Relaxed structures: Tl2PbSnTe4

The outermost plane of Tl on both faces of a (100) film of Tl2PbSnTe4 was replaced by Rb, In or Cs. The film has 8 atoms in its cell. They relaxed, at the in-plane lattice that an earlier step gave it.

A (100) film of Tl2PbSnTe4, about 7 Å thick ({0001} on the underlying hexagonal axes), relaxed in PBEsol (VASP):
8
Lattice="4.4678 0 0 0 7.7059 0 0 0 20.2072" pbc="T T F"
Tl 2.234 6.255 6.792
Te 0 0.154 8.295
Te 2.234 3.597 8.304
Sn 2.234 1.248 10.104
Pb 0 5.101 10.104
Te 0 2.342 11.913
Te 2.234 6.605 11.904
Tl 2.234 3.947 13.416

A (100) film of Tl2PbSnTe4, about 7 Å thick ({0001} on the underlying hexagonal axes), with Rb for the outermost Tl, relaxed in PBEsol (VASP):
8
Lattice="4.4678 0 0 0 7.7059 0 0 0 19.5259" pbc="T T F"
Rb 2.234 6.297 6.008
Te 0 0.144 8.043
Te 2.234 3.591 8.008
Sn 2.234 1.248 9.763
Pb 0 5.101 9.763
Te 0 2.353 11.483
Te 2.234 6.611 11.518
Rb 2.234 3.905 13.518

A (100) film of Tl2PbSnTe4, about 7 Å thick ({0001} on the underlying hexagonal axes), with In for the outermost Tl, relaxed in PBEsol (VASP):
8
Lattice="4.4678 0 0 0 7.7059 0 0 0 19.5259" pbc="T T F"
In 2.234 6.226 6.858
Te 0 0.167 7.829
Te 2.234 3.592 7.896
Sn 2.234 1.248 9.763
Pb 0 5.101 9.763
Te 2.234 6.611 11.63
Te 0 2.329 11.697
In 2.234 3.977 12.668

A (100) film of Tl2PbSnTe4, about 7 Å thick ({0001} on the underlying hexagonal axes), with Cs for the outermost Tl, relaxed in PBEsol (VASP):
8
Lattice="4.4678 0 0 0 7.7059 0 0 0 19.5259" pbc="T T F"
Cs 2.234 6.278 5.812
Te 2.234 3.572 8.005
Te 0 0.14 8.05
Sn 2.234 1.248 9.763
Pb 0 5.101 9.763
Te 0 2.356 11.475
Te 2.234 6.63 11.521
Cs 2.234 3.924 13.714
